Computed properties of SrMg2In3Pd2 (Cm)

SrMg2In3Pd2 was modelled from SrMg5Pd2 (Immm) by replacing 60% of the Mg by In in an ordered pattern.

We optimised the atoms and lattice with plane-wave r2SCAN in our DFT code, keeping the symmetry. For comparison we relaxed it with the hybrid HSE06 (our DFT code), PBEsol (our DFT code) and the machine-learned potential SevenNet-0.

Computing times, on virtual CPUs of a shared AMD EPYC server
Method | k-points | One run
r2SCAN (our DFT code) | 9×9×9 | 3.2 min on 2 CPUs
PBEsol (our DFT code) | 9×9×9 | 3.5 min on 1 CPU
r2SCAN+D3(BJ) (our DFT code) | 9×9×9 | 92 s on 2 CPUs
HSE06 (our DFT code) | 7×7×7 | 87 s on 8 CPUs
SevenNet-0 | n/a | under 1 s on 1 CPU
One run is the wall time to compute the 8-atom cell from scratch, at fixed geometry with those k-points, plus any analysis of its bands, orbitals and charges, which differs between methods.

HSE06 tends to make a metal's bands too wide and its moments too large, so a GGA is often nearer to measurement. The density of states is a broadened average over interpolated bands, and can be 20% or more from the value at the Fermi level itself.

Property | r2SCAN | HSE06 | PBEsol | SevenNet-0
Formation energy (eV/atom) | −0.574 | −0.618 | −0.521 | −0.522
Volume per atom (Å³) | 22.90 | 23.07 | 22.38 | 23.40
Bulk modulus (GPa) | n/a | n/a | 60 | 54
Density of states within 0.4 eV of E_F (states/eV per atom) | 0.42 | 0.37 | 0.43 | n/a
Shear modulus (GPa) | n/a | n/a | 22 | 15
Debye temperature from elasticity (K) | n/a | n/a | 217 | 182

It has no band gap in r2SCAN. It has none in HSE06 either. Local-orbital PBEsol in the program CP2K has no result, as it failed a test of convergence.

At 0 K, r2SCAN finds no imaginary vibration at the zone centre. Its r2SCAN energy of mixing from SrMg5Pd2 and SrIn5Pd2 in the Immm structure is −70 meV/atom.

Monoclinic, Cm (No. 8), with a = 13.092 Å, b = 4.347 Å, c = 8.124 Å, β = 127.6°
Mg 2a (0.0016, 0, 0.497), 2a (0.3368, 0, 0.522)
In 2a (0.6606, 0, 0.471), 2a (0.6477, 0, 0.841), 2a (0.3494, 0, 0.159)
Sr 2a (0.0006, 0, 0.006)
Pd 2a (0.2475, 0, 0.749), 2a (0.7559, 0, 0.254)